Relaxed structures: TlCr5Se8

In TlCr5Se8, one Cr atom in 10 (site 1 of 3) was replaced by Ti, V or Ni. All runs used one cell of 28 atoms, in which the atoms and the lattice relaxed.

TlCr5Se8 (P-1), spin-polarized, relaxed in r2SCAN:
{"group": "P-1", "cell": {"a": 3.667, "b": 9.087, "c": 9.648, "alpha": 105.02, "beta": 100.95, "gamma": 90.01}, "sites": [["Cr", "1e", 0.5, 0.5, 0], ["Cr", "2i", 0.1578, 0.4742, 0.3156], ["Cr", "2i", 0.2044, 0.8344, 0.4087], ["Se", "2i", 0.0761, 0.6514, 0.152], ["Se", "2i", 0.262, 0.3441, 0.524], ["Se", "2i", 0.3297, 0.0108, 0.6598], ["Se", "2i", 0.4163, 0.6775, 0.8328], ["Tl", "1a", 0, 0, 0]]}

TlCr5Se8 (P-1), spin-polarized, relaxed in PBEsol:
{"group": "P-1", "cell": {"a": 3.613, "b": 8.82, "c": 9.446, "alpha": 104.24, "beta": 101.01, "gamma": 90.02}, "sites": [["Cr", "1e", 0.5, 0.5, 0], ["Cr", "2i", 0.1572, 0.4756, 0.3146], ["Cr", "2i", 0.2038, 0.8346, 0.4074], ["Se", "2i", 0.0743, 0.6588, 0.1482], ["Se", "2i", 0.262, 0.3437, 0.5242], ["Se", "2i", 0.3305, 0.0067, 0.6617], ["Se", "2i", 0.4151, 0.6794, 0.8301], ["Tl", "1a", 0, 0, 0]]}

TlCr5Se8 (started in P-1), spin-polarized, relaxed in HSE06:
{"group": "C2/m", "cell": {"a": 18.986, "b": 3.663, "c": 9.127, "beta": 105.56}, "sites": [["Cr", "2d", 0, 0.5, 0.5], ["Cr", "4i", 0.1578, 0, 0.4743], ["Cr", "4i", 0.2047, 0, 0.8336], ["Se", "4i", 0.0765, 0, 0.6495], ["Se", "4i", 0.083, 0.5, 0.3233], ["Se", "4i", 0.1705, 0.5, 0.9877], ["Se", "4i", 0.2379, 0.5, 0.6551], ["Tl", "2a", 0, 0, 0]]}

TlCr5Se8 (started in P-1), spin-polarized, relaxed in HISS:
{"group": "C2/m", "cell": {"a": 18.954, "b": 3.66, "c": 9.117, "beta": 105.5}, "sites": [["Cr", "2d", 0, 0.5, 0.5], ["Cr", "4i", 0.1577, 0, 0.4734], ["Cr", "4i", 0.2046, 0, 0.834], ["Se", "4i", 0.0766, 0, 0.6489], ["Se", "4i", 0.0828, 0.5, 0.3224], ["Se", "4i", 0.1704, 0.5, 0.9882], ["Se", "4i", 0.2376, 0.5, 0.6548], ["Tl", "2a", 0, 0, 0]]}

Ti substituting for Cr (site 1 of 3) in TlCr5Se8 (P-1), 1 in 10, spin-polarized, relaxed in r2SCAN:
{"group": "P-1", "cell": {"a": 7.336, "b": 9.142, "c": 9.676, "alpha": 104.34, "beta": 100.88, "gamma": 90.07}, "sites": [["Cr", "1e", 0.5, 0.5, 0], ["Cr", "2i", 0.1495, 0.1662, 0.5913], ["Cr", "2i", 0.1701, 0.524, 0.684], ["Cr", "2i", 0.3277, 0.4776, 0.3155], ["Cr", "2i", 0.3546, 0.8339, 0.4109], ["Se", "2i", 0.0431, 0.321, 0.1726], ["Se", "2i", 0.0867, 0.9885, 0.3428], ["Se", "2i", 0.1184, 0.6553, 0.4758], ["Se", "2i", 0.215, 0.3442, 0.8471], ["Se", "2i", 0.2918, 0.657, 0.1525], ["Se", "2i", 0.3806, 0.3464, 0.5241], ["Se", "2i", 0.4146, 0.0096, 0.6581], ["Se", "2i", 0.4578, 0.673, 0.8287], ["Ti", "1c", 0, 0.5, 0], ["Tl", "2i", 0.2678, 0.0106, 0.0652]]}

Ti substituting for Cr (site 1 of 3) in TlCr5Se8 (P-1), 1 in 10, spin-polarized, relaxed in PBEsol:
{"group": "P-1", "cell": {"a": 7.14, "b": 8.88, "c": 9.345, "alpha": 103.25, "beta": 101.06, "gamma": 90.0}, "sites": [["Cr", "1e", 0.5, 0.5, 0], ["Cr", "2i", 0.1504, 0.1641, 0.5899], ["Cr", "2i", 0.1679, 0.5201, 0.6876], ["Cr", "2i", 0.3253, 0.4804, 0.3126], ["Cr", "2i", 0.3553, 0.8349, 0.4095], ["Se", "2i", 0.0446, 0.3152, 0.1761], ["Se", "2i", 0.0843, 0.9923, 0.3368], ["Se", "2i", 0.1193, 0.6565, 0.4771], ["Se", "2i", 0.2164, 0.3322, 0.8514], ["Se", "2i", 0.2902, 0.6677, 0.148], ["Se", "2i", 0.3802, 0.3461, 0.5233], ["Se", "2i", 0.416, 0.0037, 0.6632], ["Se", "2i", 0.4566, 0.676, 0.827], ["Ti", "1c", 0, 0.5, 0], ["Tl", "2i", 0.2518, 0.0009, 0.0008]]}

V substituting for Cr (site 1 of 3) in TlCr5Se8 (P-1), 1 in 10, spin-polarized, relaxed in r2SCAN:
{"group": "P-1", "cell": {"a": 7.332, "b": 9.122, "c": 9.68, "alpha": 104.89, "beta": 100.45, "gamma": 90.07}, "sites": [["Cr", "1e", 0.5, 0.5, 0], ["Cr", "2i", 0.1485, 0.1672, 0.5923], ["Cr", "2i", 0.1692, 0.5264, 0.6857], ["Cr", "2i", 0.3297, 0.4755, 0.316], ["Cr", "2i", 0.3548, 0.8332, 0.4105], ["Se", "2i", 0.0459, 0.322, 0.1687], ["Se", "2i", 0.0881, 0.9887, 0.3439], ["Se", "2i", 0.1183, 0.6552, 0.4763], ["Se", "2i", 0.2132, 0.3474, 0.8482], ["Se", "2i", 0.2908, 0.6529, 0.1543], ["Se", "2i", 0.3797, 0.345, 0.5241], ["Se", "2i", 0.4133, 0.0107, 0.6582], ["Se", "2i", 0.4563, 0.6756, 0.8315], ["Tl", "2i", 0.267, 0.0025, 0.0634], ["V", "1c", 0, 0.5, 0]]}

V substituting for Cr (site 1 of 3) in TlCr5Se8 (P-1), 1 in 10, spin-polarized, relaxed in PBEsol:
{"group": "P-1", "cell": {"a": 7.218, "b": 8.859, "c": 9.487, "alpha": 104.33, "beta": 100.87, "gamma": 90.05}, "sites": [["Cr", "1e", 0.5, 0.5, 0], ["Cr", "2i", 0.1497, 0.1671, 0.5933], ["Cr", "2i", 0.1698, 0.5255, 0.6868], ["Cr", "2i", 0.3271, 0.4757, 0.3137], ["Cr", "2i", 0.3542, 0.833, 0.4097], ["Se", "2i", 0.0429, 0.3182, 0.1692], ["Se", "2i", 0.0863, 0.9915, 0.3415], ["Se", "2i", 0.1186, 0.6557, 0.4761], ["Se", "2i", 0.2141, 0.3414, 0.8504], ["Se", "2i", 0.289, 0.6596, 0.1496], ["Se", "2i", 0.3805, 0.3457, 0.5242], ["Se", "2i", 0.415, 0.0074, 0.6603], ["Se", "2i", 0.4577, 0.6785, 0.8306], ["Tl", "2i", 0.264, 0.0016, 0.0549], ["V", "1c", 0, 0.5, 0]]}

V substituting for Cr (site 1 of 3) in TlCr5Se8 (P-1), 1 in 10, spin-polarized, relaxed in HSE06:
{"group": "P-1", "cell": {"a": 7.324, "b": 9.165, "c": 9.724, "alpha": 105.13, "beta": 100.44, "gamma": 90.06}, "sites": [["Cr", "1e", 0.5, 0.5, 0], ["Cr", "2i", 0.1483, 0.1685, 0.5917], ["Cr", "2i", 0.1698, 0.5262, 0.6851], ["Cr", "2i", 0.3296, 0.4761, 0.316], ["Cr", "2i", 0.3547, 0.8323, 0.4111], ["Se", "2i", 0.0453, 0.3237, 0.1678], ["Se", "2i", 0.0885, 0.9875, 0.3459], ["Se", "2i", 0.1182, 0.6548, 0.4762], ["Se", "2i", 0.2132, 0.3497, 0.8468], ["Se", "2i", 0.2913, 0.6515, 0.155], ["Se", "2i", 0.3797, 0.3458, 0.5239], ["Se", "2i", 0.413, 0.0122, 0.6565], ["Se", "2i", 0.4572, 0.6742, 0.8325], ["Tl", "2i", 0.2687, 0.0052, 0.0706], ["V", "1c", 0, 0.5, 0]]}

V substituting for Cr (site 1 of 3) in TlCr5Se8 (P-1), 1 in 10, spin-polarized, relaxed in HISS:
{"group": "P-1", "cell": {"a": 7.321, "b": 9.151, "c": 9.722, "alpha": 105.1, "beta": 100.59, "gamma": 90.03}, "sites": [["Cr", "1e", 0.5, 0.5, 0], ["Cr", "2i", 0.1485, 0.1679, 0.592], ["Cr", "2i", 0.1706, 0.5274, 0.6849], ["Cr", "2i", 0.3293, 0.4751, 0.3156], ["Cr", "2i", 0.3544, 0.8327, 0.4111], ["Se", "2i", 0.0442, 0.3229, 0.1676], ["Se", "2i", 0.0882, 0.988, 0.3457], ["Se", "2i", 0.1181, 0.6547, 0.4754], ["Se", "2i", 0.2134, 0.3509, 0.8459], ["Se", "2i", 0.2916, 0.6511, 0.1549], ["Se", "2i", 0.38, 0.3461, 0.5244], ["Se", "2i", 0.4138, 0.0118, 0.6566], ["Se", "2i", 0.4582, 0.6753, 0.8331], ["Tl", "2i", 0.2683, 0.006, 0.0698], ["V", "1c", 0, 0.5, 0]]}

Ni substituting for Cr (site 1 of 3) in TlCr5Se8 (P-1), 1 in 10, spin-polarized, relaxed in r2SCAN:
{"group": "P-1", "cell": {"a": 7.32, "b": 9.077, "c": 9.611, "alpha": 104.71, "beta": 100.92, "gamma": 90.02}, "sites": [["Cr", "1e", 0.5, 0.5, 0], ["Cr", "2i", 0.1487, 0.1673, 0.5944], ["Cr", "2i", 0.1708, 0.5248, 0.6858], ["Cr", "2i", 0.3275, 0.4761, 0.3145], ["Cr", "2i", 0.3531, 0.8343, 0.4095], ["Ni", "1c", 0, 0.5, 0], ["Se", "2i", 0.0402, 0.3305, 0.1613], ["Se", "2i", 0.0861, 0.9917, 0.3416], ["Se", "2i", 0.1184, 0.656, 0.4762], ["Se", "2i", 0.2103, 0.3492, 0.8513], ["Se", "2i", 0.2855, 0.6523, 0.1498], ["Se", "2i", 0.3804, 0.3438, 0.5239], ["Se", "2i", 0.4153, 0.0117, 0.6618], ["Se", "2i", 0.4582, 0.6768, 0.8311], ["Tl", "2i", 0.2648, 0.0025, 0.0536]]}

Ni substituting for Cr (site 1 of 3) in TlCr5Se8 (P-1), 1 in 10, spin-polarized, relaxed in PBEsol:
{"group": "P-1", "cell": {"a": 7.218, "b": 8.776, "c": 9.348, "alpha": 76.0, "beta": 78.92, "gamma": 89.96}, "sites": [["Cr", "1c", 0, 0.5, 0], ["Cr", "2i", 0.1481, 0.1649, 0.4069], ["Cr", "2i", 0.1733, 0.5236, 0.3123], ["Cr", "2i", 0.3295, 0.4761, 0.6878], ["Cr", "2i", 0.3518, 0.8344, 0.5951], ["Ni", "1e", 0.5, 0.5, 0], ["Se", "2i", 0.0428, 0.3194, 0.8292], ["Se", "2i", 0.0836, 0.9922, 0.6659], ["Se", "2i", 0.1192, 0.6567, 0.5245], ["Se", "2i", 0.2165, 0.34, 0.1449], ["Se", "2i", 0.2892, 0.6582, 0.8564], ["Se", "2i", 0.3814, 0.3438, 0.4753], ["Se", "2i", 0.4154, 0.0035, 0.3367], ["Se", "2i", 0.4588, 0.6755, 0.1635], ["Tl", "2i", 0.2479, 0.0006, 0.0057]]}

Ni substituting for Cr (site 1 of 3) in TlCr5Se8 (P-1), 1 in 10, spin-polarized, relaxed in HSE06:
{"group": "P-1", "cell": {"a": 7.318, "b": 9.12, "c": 9.665, "alpha": 104.97, "beta": 100.83, "gamma": 90.03}, "sites": [["Cr", "1e", 0.5, 0.5, 0], ["Cr", "2i", 0.1488, 0.1685, 0.5939], ["Cr", "2i", 0.1712, 0.5248, 0.6851], ["Cr", "2i", 0.3281, 0.4767, 0.3149], ["Cr", "2i", 0.3539, 0.8332, 0.4101], ["Ni", "1c", 0, 0.5, 0], ["Se", "2i", 0.0403, 0.3321, 0.1612], ["Se", "2i", 0.0869, 0.99, 0.3438], ["Se", "2i", 0.1182, 0.6554, 0.476], ["Se", "2i", 0.2107, 0.3514, 0.8494], ["Se", "2i", 0.2875, 0.651, 0.1516], ["Se", "2i", 0.3801, 0.3447, 0.5237], ["Se", "2i", 0.4146, 0.0127, 0.6596], ["Se", "2i", 0.4587, 0.6755, 0.8321], ["Tl", "2i", 0.2677, 0.003, 0.0636]]}

Ni substituting for Cr (site 1 of 3) in TlCr5Se8 (P-1), 1 in 10, spin-polarized, relaxed in HISS:
{"group": "P-1", "cell": {"a": 7.315, "b": 9.104, "c": 9.655, "alpha": 104.96, "beta": 100.83, "gamma": 90.01}, "sites": [["Cr", "1e", 0.5, 0.5, 0], ["Cr", "2i", 0.1488, 0.168, 0.5942], ["Cr", "2i", 0.1714, 0.526, 0.6853], ["Cr", "2i", 0.3282, 0.4757, 0.3147], ["Cr", "2i", 0.354, 0.8335, 0.4099], ["Ni", "1c", 0, 0.5, 0], ["Se", "2i", 0.0405, 0.3307, 0.1611], ["Se", "2i", 0.0871, 0.9906, 0.3436], ["Se", "2i", 0.118, 0.6552, 0.4753], ["Se", "2i", 0.2104, 0.3524, 0.8491], ["Se", "2i", 0.2877, 0.6506, 0.1521], ["Se", "2i", 0.3801, 0.345, 0.5244], ["Se", "2i", 0.4148, 0.0122, 0.6598], ["Se", "2i", 0.4589, 0.6766, 0.8327], ["Tl", "2i", 0.2677, 0.0021, 0.0626]]}
